Crystal record: Ti3Ta2NbMn3Ru3 (Cmm2)

Ti3Ta2NbMn3Ru3 was derived from TiNbMnRu (P4mm) by replacing 66.7% of the Nb by Ta in an ordered pattern.

The geometry is from r2SCAN (500 eV cutoff) under symmetry constraints. Values from the hybrid HSE06 and PBEsol follow a separate relaxation.

Computing times, on virtual CPUs of a shared AMD EPYC server
Method | k-points | One run
r2SCAN | 7×5×7 | 2 min on 1 CPU
PBEsol | 7×5×7 | 76 s on 1 CPU
HSE06 | 7×5×7 | 84 s on 8 CPUs
One run is the wall time to compute the 12-atom cell from scratch, at fixed geometry with those k-points, plus any analysis of its bands, orbitals and charges, which differs between methods.

The properties listed below are for a state with no moment on Mn. The formation energy's elemental references include antiferromagnetic fcc Mn. HSE06 tends to make a metal's bands too wide and its moments too large, so a GGA is often nearer to measurement. The density of states is a broadened average over interpolated bands, and can be 20% or more from the value at the Fermi level itself.

Formation energy (eV/atom): r2SCAN gives −0.429, HSE06 gives −0.256, PBEsol gives −0.461
Volume per atom (Å³): r2SCAN gives 14.34, HSE06 gives 14.25, PBEsol gives 14.04
Bulk modulus (GPa): PBEsol gives 239
Density of states within 0.4 eV of E_F (states/eV per atom): r2SCAN gives 0.27, HSE06 gives 0.18, PBEsol gives 0.35
Shear modulus (GPa): PBEsol gives 107
Debye temperature from elasticity (K): PBEsol gives 440

It has no band gap in r2SCAN. It has none in HSE06 either.

At 0 K, r2SCAN finds no imaginary vibration at the zone centre.

The crystal is orthorhombic (Cmm2). Its primitive cell in extended XYZ format, in Å:
12
Lattice="-3.0606 -3.0606 0 0 0 -6.1226 3.0605 -6.1211 0" pbc="T T T"
Ti 0 0 -0.005
Ti -0.001 -3.06 -6.119
Ti 0.001 -6.122 -6.119
Mn -1.53 -1.53 -4.649
Mn -1.53 -4.592 -4.647
Mn 1.529 -4.59 -4.647
Nb 0 0 -3.185
Ta 0.003 -3.064 -3.172
Ta -0.003 -6.118 -3.172
Ru -1.53 -1.53 -1.553
Ru -1.529 -4.592 -1.553
Ru 1.529 -4.59 -1.553